Relaxed structures: RbGeO6I

One point defect at a time was put into RbGeO6I: O vacancy; Rb interstitial. The perfect cell has 27 atoms. Its lattice was held, and the atoms relaxed.

RbGeO6I (P312), relaxed in r2SCAN:
{"group": "P312", "cell": {"a": 5.035, "c": 6.431}, "sites": [["Ge", "1d", "1/3", "2/3", 0.5], ["I", "1f", "2/3", "1/3", 0.5], ["O", "6l", 0.3835, 0.002, 0.6663], ["Rb", "1a", 0, 0, 0]]}

RbGeO6I (P312), relaxed in PBEsol:
{"group": "P312", "cell": {"a": 5.055, "c": 6.39}, "sites": [["Ge", "1d", "1/3", "2/3", 0.5], ["I", "1f", "2/3", "1/3", 0.5], ["O", "6l", 0.3836, 0.0015, 0.6693], ["Rb", "1a", 0, 0, 0]]}

RbGeO6I (P312), relaxed in r2SCAN+rVV10:
{"group": "P312", "cell": {"a": 5.021, "c": 6.348}, "sites": [["Ge", "1d", "1/3", "2/3", 0.5], ["I", "1f", "2/3", "1/3", 0.5], ["O", "6l", 0.3828, 0.0018, 0.6685], ["Rb", "1a", 0, 0, 0]]}

A neutral O vacancy in RbGeO6I (P312), 27-atom cell, relaxed in r2SCAN:
26
Lattice="5.0346 0 6.4305 -2.5173 4.3601 6.4305 -2.5173 -4.3601 6.4305" pbc="T T T"
O -0.87 -1.58 4.217
O -0.971 1.713 4.342
Rb -2.413 -4.282 6.469
Rb -0.1 -0.202 6.5
O 1.08 1.491 8.413
O -1.582 2.585 8.364
O -1.956 0.023 8.557
O 3.155 -0.045 8.614
O -1.567 -2.663 8.69
O 0.906 -1.792 8.722
Ge 0.07 2.697 9.277
I 2.589 1.43 9.637
I -2.547 1.489 9.576
Ge 2.476 -1.471 9.727
Ge -2.489 -1.406 9.686
I -0.06 -2.94 9.901
O -0.939 1.832 10.582
O 1.515 2.683 10.553
O -3.11 0.104 10.711
O 1.937 0.054 10.738
O -0.993 -1.476 10.791
O 1.634 -2.59 10.906
Rb -0.043 0.089 12.883
O 0.98 -1.676 15.012
O -2.053 -0.087 15.018
O 0.905 1.655 15.028

A neutral O vacancy in RbGeO6I (P312), 27-atom cell, relaxed in PBEsol:
26
Lattice="5.0546 0 6.3904 -2.5273 4.3774 6.3904 -2.5273 -4.3774 6.3904" pbc="T T T"
O -0.873 -1.585 4.212
O -0.976 1.72 4.337
Rb -2.423 -4.291 6.433
Rb -0.119 -0.193 6.468
O 1.085 1.494 8.34
O -1.585 2.591 8.29
O -1.964 0.017 8.493
O 3.171 -0.048 8.546
O -1.573 -2.667 8.614
O 0.917 -1.796 8.643
Ge 0.071 2.707 9.212
I -2.555 1.495 9.52
Ge -2.499 -1.415 9.633
I 2.598 1.435 9.578
Ge 2.491 -1.476 9.67
I -0.054 -2.949 9.827
O -0.938 1.848 10.534
O 1.516 2.696 10.501
O -1.002 -1.496 10.75
O -3.117 0.103 10.669
O 1.944 0.051 10.692
O 1.639 -2.598 10.854
Rb -0.045 0.082 12.804
O 0.988 -1.683 14.904
O -2.066 -0.091 14.896
O 0.908 1.664 14.919

A neutral O vacancy in RbGeO6I (P312), 27-atom cell, relaxed in r2SCAN+rVV10:
26
Lattice="5.0213 0 6.3478 -2.5106 4.3486 6.3478 -2.5106 -4.3486 6.3478" pbc="T T T"
O -0.873 -1.574 4.173
O -0.967 1.707 4.305
Rb -2.415 -4.281 6.38
Rb -0.069 -0.202 6.405
O -1.577 2.583 8.245
O 1.076 1.489 8.294
O -1.942 0.023 8.435
O 3.147 -0.045 8.49
O -1.567 -2.665 8.568
O 0.898 -1.787 8.599
Ge 0.069 2.694 9.158
I 2.582 1.428 9.517
I -2.541 1.486 9.453
Ge 2.464 -1.467 9.6
Ge -2.481 -1.403 9.561
I -0.062 -2.943 9.78
O 1.512 2.683 10.433
O -0.937 1.833 10.464
O -3.102 0.102 10.588
O 1.925 0.053 10.614
O -0.989 -1.476 10.667
O 1.627 -2.589 10.779
Rb -0.047 0.098 12.715
O 0.977 -1.667 14.809
O -2.041 -0.083 14.81
O 0.9 1.648 14.821

A neutral Rb interstitial in RbGeO6I (P312), 27-atom cell, relaxed in r2SCAN:
{"group": "R32", "cell": {"a": 8.72, "c": 19.292}, "sites": [["Ge", "3a", 0, 0, 0], ["Ge", "6c", 0, 0, 0.3249], ["I", "9d", 0, 0.3321, 0], ["O", "18f", 0.0708, 0.2003, 0.9431], ["O", "18f", 0.0757, 0.208, 0.2724], ["O", "18f", 0.0872, 0.2041, 0.6161], ["Rb", "3b", 0, 0, 0.5], ["Rb", "9e", 0, 0.6177, 0.5]]}

A neutral Rb interstitial in RbGeO6I (P312), 27-atom cell, relaxed in PBEsol:
{"group": "R32", "cell": {"a": 8.755, "c": 19.171}, "sites": [["Ge", "3a", 0, 0, 0], ["Ge", "6c", 0, 0, 0.3249], ["I", "9d", 0, 0.3322, 0], ["O", "18f", 0.0703, 0.1999, 0.9421], ["O", "18f", 0.0756, 0.2077, 0.2715], ["O", "18f", 0.0868, 0.2037, 0.6152], ["Rb", "3b", 0, 0, 0.5], ["Rb", "9e", 0, 0.6184, 0.5]]}

A neutral Rb interstitial in RbGeO6I (P312), 27-atom cell, relaxed in r2SCAN+rVV10:
{"group": "R32", "cell": {"a": 8.697, "c": 19.043}, "sites": [["Ge", "3a", 0, 0, 0], ["Ge", "6c", 0, 0, 0.324], ["I", "9d", 0, 0.3319, 0], ["O", "18f", 0.0702, 0.1999, 0.9422], ["O", "18f", 0.0758, 0.2086, 0.2711], ["O", "18f", 0.0892, 0.2046, 0.6163], ["Rb", "3b", 0, 0, 0.5], ["Rb", "9e", 0, 0.621, 0.5]]}
